CuSrLaTeO6 (F-43m)

CuSrLaTeO6 was built from LiBaPrTeO6 (F-43m) by replacing Pr by La, then replacing Li by Ag, then replacing Ba by Sr, then replacing Ag by Cu.

Method
PBE: plane-wave DFT, gave the structure
SevenNet-0: machine-learned potential, relaxed for itself
r2SCAN: meta-GGA DFT, relaxed for itself

Computing times, on virtual CPUs of a shared Intel Xeon (Granite Rapids) server
Method | k-points | One run
PBE | 6×6×6 | 11 s on 1 CPU
r2SCAN | 6×6×6 | 1.7 min on 1 CPU
HSE06 | 4×4×4 | 2.9 min on 1 CPU
SevenNet-0 | n/a | under 1 s on 1 CPU
One run is the wall time to compute the 10-atom cell from scratch, at fixed geometry with those k-points, plus any analysis of its bands, orbitals and charges, which differs between methods.

A machine-learned potential finds that this structure, once disturbed, distorts and gains at least 65 meV per atom. The density of states is a broadened average over interpolated bands, and can be 20% or more from the value at the Fermi level itself. The orbitals' densities at the program's own Fermi level add up to more than the PBE density of states. Two such values in three are over 10% too low, and some by half.

Structure
The crystal is cubic, F-43m (No. 216), with a = 8.100 Å. Its sites are Cu 4a (0, 0, 0); O 24f (0, 0, 0.256); Te 4b (0, 0, 1/2); Sr 4c (1/4, 1/4, 1/4); La 4d (1/4, 1/4, 3/4).

Stability
At 0 K, PBE finds it unstable, with imaginary vibration at the zone centre (down to 212i cm⁻¹).

Properties
Method | Formation energy (eV/atom) | Volume per atom (Å³) | Density of states at E_F (states/eV per atom) | Highest phonon at Γ (cm⁻¹)
PBE | −1.865 | 13.28 | 0.12 | 542
SevenNet-0 | −1.937 | 13.21 | n/a | 542
r2SCAN | −2.119 | 12.89 | 0.08 | n/a

It has no band gap in PBE, and the states at the Fermi level are mainly Cu d and O p.